Relaxed structures: HfO2

Biaxial strain was applied to HfO2 in the (001) plane. Positive strain is tensile. The atoms and the rest of the lattice relaxed, so that the only stress is the imposed one.

HfO2 (Pnma), relaxed in LDA (GPAW):
{"group": "Pnma", "cell": {"a": 5.482, "b": 3.251, "c": 6.395}, "sites": [["Hf", "4c", 0.2456, 0.25, 0.8864], ["O", "4c", 0.0251, 0.75, 0.6617], ["O", "4c", 0.1408, 0.75, 0.0733]]}

HfO2 (Pnma), relaxed in r2SCAN+SOC (our DFT code):
{"group": "Pnma", "cell": {"a": 5.538, "b": 3.315, "c": 6.466}, "sites": [["Hf", "4c", 0.2479, 0.25, 0.891], ["O", "4c", 0.0224, 0.75, 0.6595], ["O", "4c", 0.1398, 0.75, 0.0757]]}

HfO2 (Pnma), relaxed in MS-B86bl (VASP):
{"group": "Pnma", "cell": {"a": 5.529, "b": 3.324, "c": 6.474}, "sites": [["Hf", "4c", 0.2489, 0.25, 0.8926], ["O", "4c", 0.0207, 0.75, 0.6583], ["O", "4c", 0.1393, 0.75, 0.0768]]}

HfO2 (Pnma), -2.4% biaxial strain in the (001) plane, relaxed in r2SCAN (our DFT code):
{"group": "Pnma", "cell": {"a": 5.408, "b": 3.237, "c": 6.598}, "sites": [["Hf", "4c", 0.2474, 0.25, 0.8878], ["O", "4c", 0.0202, 0.75, 0.6607], ["O", "4c", 0.1418, 0.75, 0.0761]]}

HfO2 (Pnma), -2.4% biaxial strain in the (001) plane, relaxed in PBEsol (our DFT code):
{"group": "Pnma", "cell": {"a": 5.394, "b": 3.215, "c": 6.584}, "sites": [["Hf", "4c", 0.2464, 0.25, 0.8856], ["O", "4c", 0.0214, 0.75, 0.6618], ["O", "4c", 0.1426, 0.75, 0.075]]}

HfO2 (Pnma), -2.4% biaxial strain in the (001) plane, relaxed in r2SCAN+SOC (our DFT code):
{"group": "Pnma", "cell": {"a": 5.405, "b": 3.236, "c": 6.596}, "sites": [["Hf", "4c", 0.2475, 0.25, 0.8878], ["O", "4c", 0.0202, 0.75, 0.6607], ["O", "4c", 0.1418, 0.75, 0.0761]]}

HfO2 (Pnma), -2.4% biaxial strain in the (001) plane, relaxed in MS-B86bl (VASP):
{"group": "Pnma", "cell": {"a": 5.397, "b": 3.244, "c": 6.606}, "sites": [["Hf", "4c", 0.2484, 0.25, 0.8894], ["O", "4c", 0.0184, 0.75, 0.6593], ["O", "4c", 0.1412, 0.75, 0.0774]]}

HfO2 (Pnma), -2.4% biaxial strain in the (001) plane, relaxed in HSE06 (our DFT code):
{"group": "Pnma", "cell": {"a": 5.4, "b": 3.238, "c": 6.593}, "sites": [["Hf", "4c", 0.2479, 0.25, 0.8886], ["O", "4c", 0.0198, 0.75, 0.6605], ["O", "4c", 0.1416, 0.75, 0.0764]]}

HfO2 (Pnma), -2.4% biaxial strain in the (001) plane, relaxed in LDA (SIESTA):
{"group": "Pnma", "cell": {"a": 5.348, "b": 3.171, "c": 6.512}, "sites": [["Hf", "4c", 0.2451, 0.25, 0.8832], ["O", "4c", 0.0234, 0.75, 0.6634], ["O", "4c", 0.1435, 0.75, 0.0735]]}

HfO2 (Pnma), -1.2% biaxial strain in the (001) plane, relaxed in r2SCAN (our DFT code):
{"group": "Pnma", "cell": {"a": 5.474, "b": 3.277, "c": 6.533}, "sites": [["Hf", "4c", 0.2478, 0.25, 0.8894], ["O", "4c", 0.0212, 0.75, 0.66], ["O", "4c", 0.1407, 0.75, 0.0759]]}

HfO2 (Pnma), -1.2% biaxial strain in the (001) plane, relaxed in PBEsol (our DFT code):
{"group": "Pnma", "cell": {"a": 5.461, "b": 3.254, "c": 6.518}, "sites": [["Hf", "4c", 0.2467, 0.25, 0.8872], ["O", "4c", 0.0224, 0.75, 0.6611], ["O", "4c", 0.1414, 0.75, 0.0748]]}

HfO2 (Pnma), -1.2% biaxial strain in the (001) plane, relaxed in r2SCAN+SOC (our DFT code):
{"group": "Pnma", "cell": {"a": 5.472, "b": 3.276, "c": 6.531}, "sites": [["Hf", "4c", 0.2478, 0.25, 0.8894], ["O", "4c", 0.0211, 0.75, 0.66], ["O", "4c", 0.1406, 0.75, 0.076]]}

HfO2 (Pnma), -1.2% biaxial strain in the (001) plane, relaxed in MS-B86bl (VASP):
{"group": "Pnma", "cell": {"a": 5.463, "b": 3.284, "c": 6.541}, "sites": [["Hf", "4c", 0.2488, 0.25, 0.891], ["O", "4c", 0.0193, 0.75, 0.6586], ["O", "4c", 0.1401, 0.75, 0.0772]]}

HfO2 (Pnma), -1.2% biaxial strain in the (001) plane, relaxed in HSE06 (our DFT code):
{"group": "Pnma", "cell": {"a": 5.466, "b": 3.278, "c": 6.53}, "sites": [["Hf", "4c", 0.2484, 0.25, 0.8903], ["O", "4c", 0.0205, 0.75, 0.6597], ["O", "4c", 0.1404, 0.75, 0.0764]]}

HfO2 (Pnma), -1.2% biaxial strain in the (001) plane, relaxed in LDA (SIESTA):
{"group": "Pnma", "cell": {"a": 5.414, "b": 3.21, "c": 6.446}, "sites": [["Hf", "4c", 0.2453, 0.25, 0.8846], ["O", "4c", 0.0244, 0.75, 0.6626], ["O", "4c", 0.1422, 0.75, 0.0732]]}

HfO2 (Pnma), +1.2% biaxial strain in the (001) plane, relaxed in r2SCAN (our DFT code):
{"group": "Pnma", "cell": {"a": 5.607, "b": 3.356, "c": 6.404}, "sites": [["Hf", "4c", 0.2477, 0.25, 0.8926], ["O", "4c", 0.0242, 0.75, 0.6594], ["O", "4c", 0.1391, 0.75, 0.0754]]}

HfO2 (Pnma), +1.2% biaxial strain in the (001) plane, relaxed in PBEsol (our DFT code):
{"group": "Pnma", "cell": {"a": 5.593, "b": 3.333, "c": 6.389}, "sites": [["Hf", "4c", 0.2466, 0.25, 0.8902], ["O", "4c", 0.0253, 0.75, 0.6603], ["O", "4c", 0.1396, 0.75, 0.0742]]}

HfO2 (Pnma), +1.2% biaxial strain in the (001) plane, relaxed in r2SCAN+SOC (our DFT code):
{"group": "Pnma", "cell": {"a": 5.605, "b": 3.355, "c": 6.402}, "sites": [["Hf", "4c", 0.2477, 0.25, 0.8926], ["O", "4c", 0.0242, 0.75, 0.6594], ["O", "4c", 0.1391, 0.75, 0.0754]]}

HfO2 (Pnma), +1.2% biaxial strain in the (001) plane, relaxed in MS-B86bl (VASP):
{"group": "Pnma", "cell": {"a": 5.596, "b": 3.364, "c": 6.409}, "sites": [["Hf", "4c", 0.2486, 0.25, 0.8941], ["O", "4c", 0.0226, 0.75, 0.6582], ["O", "4c", 0.1387, 0.75, 0.0764]]}

HfO2 (Pnma), +1.2% biaxial strain in the (001) plane, relaxed in HSE06 (our DFT code):
{"group": "Pnma", "cell": {"a": 5.599, "b": 3.358, "c": 6.406}, "sites": [["Hf", "4c", 0.2485, 0.25, 0.8937], ["O", "4c", 0.0229, 0.75, 0.659], ["O", "4c", 0.1389, 0.75, 0.076]]}

HfO2 (Pnma), +1.2% biaxial strain in the (001) plane, relaxed in LDA (SIESTA):
{"group": "Pnma", "cell": {"a": 5.545, "b": 3.288, "c": 6.321}, "sites": [["Hf", "4c", 0.2451, 0.25, 0.8876], ["O", "4c", 0.0272, 0.75, 0.6618], ["O", "4c", 0.1402, 0.75, 0.0727]]}

HfO2 (Pnma), +2.4% biaxial strain in the (001) plane, relaxed in r2SCAN (our DFT code):
{"group": "Pnma", "cell": {"a": 5.674, "b": 3.396, "c": 6.34}, "sites": [["Hf", "4c", 0.247, 0.25, 0.8941], ["O", "4c", 0.0267, 0.75, 0.6595], ["O", "4c", 0.1387, 0.75, 0.075]]}

HfO2 (Pnma), +2.4% biaxial strain in the (001) plane, relaxed in PBEsol (our DFT code):
{"group": "Pnma", "cell": {"a": 5.66, "b": 3.373, "c": 6.325}, "sites": [["Hf", "4c", 0.2459, 0.25, 0.8917], ["O", "4c", 0.0277, 0.75, 0.6603], ["O", "4c", 0.139, 0.75, 0.0739]]}

HfO2 (Pnma), +2.4% biaxial strain in the (001) plane, relaxed in LDA (GPAW):
{"group": "Pnma", "cell": {"a": 5.614, "b": 3.329, "c": 6.269}, "sites": [["Hf", "4c", 0.2445, 0.25, 0.8893], ["O", "4c", 0.029, 0.75, 0.6613], ["O", "4c", 0.1392, 0.75, 0.0727]]}

HfO2 (Pnma), +2.4% biaxial strain in the (001) plane, relaxed in r2SCAN+SOC (our DFT code):
{"group": "Pnma", "cell": {"a": 5.671, "b": 3.395, "c": 6.337}, "sites": [["Hf", "4c", 0.247, 0.25, 0.8941], ["O", "4c", 0.0267, 0.75, 0.6594], ["O", "4c", 0.1387, 0.75, 0.0751]]}

HfO2 (Pnma), +2.4% biaxial strain in the (001) plane, relaxed in MS-B86bl (VASP):
{"group": "Pnma", "cell": {"a": 5.662, "b": 3.404, "c": 6.341}, "sites": [["Hf", "4c", 0.2479, 0.25, 0.8955], ["O", "4c", 0.0254, 0.75, 0.6585], ["O", "4c", 0.1384, 0.75, 0.0759]]}

HfO2 (Pnma), +2.4% biaxial strain in the (001) plane, relaxed in HSE06 (our DFT code):
{"group": "Pnma", "cell": {"a": 5.665, "b": 3.398, "c": 6.343}, "sites": [["Hf", "4c", 0.248, 0.25, 0.8953], ["O", "4c", 0.025, 0.75, 0.659], ["O", "4c", 0.1385, 0.75, 0.0758]]}

HfO2 (Pnma), +2.4% biaxial strain in the (001) plane, other dimensions held, relaxed in r2SCAN (our DFT code):
{"group": "Pnma", "cell": {"a": 5.674, "b": 3.396, "c": 6.468}, "sites": [["Hf", "4c", 0.2499, 0.75, 0.3965], ["O", "4c", 0.021, 0.75, 0.6565], ["O", "4c", 0.1382, 0.75, 0.0775]]}

HfO2 (Pnma), +2.4% biaxial strain in the (001) plane, other dimensions held, relaxed in PBEsol (our DFT code):
{"group": "Pnma", "cell": {"a": 5.66, "b": 3.373, "c": 6.453}, "sites": [["Hf", "4c", 0.2486, 0.25, 0.8937], ["O", "4c", 0.0226, 0.75, 0.6576], ["O", "4c", 0.1387, 0.75, 0.0762]]}

HfO2 (Pnma), +2.4% biaxial strain in the (001) plane, other dimensions held, relaxed in r2SCAN+SOC (our DFT code):
{"group": "Pnma", "cell": {"a": 5.671, "b": 3.395, "c": 6.466}, "sites": [["Hf", "4c", 0.2499, 0.75, 0.3965], ["O", "4c", 0.021, 0.75, 0.6565], ["O", "4c", 0.1382, 0.75, 0.0775]]}

HfO2 (Pnma), +2.4% biaxial strain in the (001) plane, other dimensions held, relaxed in MS-B86bl (VASP):
{"group": "Pnma", "cell": {"a": 5.662, "b": 3.404, "c": 6.474}, "sites": [["Hf", "4c", 0.2484, 0.75, 0.3983], ["O", "4c", 0.0186, 0.75, 0.655], ["O", "4c", 0.1377, 0.75, 0.0789]]}

HfO2 (Pnma), +2.4% biaxial strain in the (001) plane, other dimensions held, relaxed in HSE06 (our DFT code):
{"group": "Pnma", "cell": {"a": 5.665, "b": 3.398, "c": 6.468}, "sites": [["Hf", "4c", 0.2488, 0.75, 0.3979], ["O", "4c", 0.0191, 0.75, 0.6558], ["O", "4c", 0.138, 0.75, 0.0784]]}

HfO2 (Pnma), +2.4% biaxial strain in the (001) plane, other dimensions held, relaxed in LDA (SIESTA):
{"group": "Pnma", "cell": {"a": 5.611, "b": 3.327, "c": 6.383}, "sites": [["Hf", "4c", 0.2464, 0.25, 0.8904], ["O", "4c", 0.0256, 0.75, 0.6596], ["O", "4c", 0.1395, 0.75, 0.0742]]}
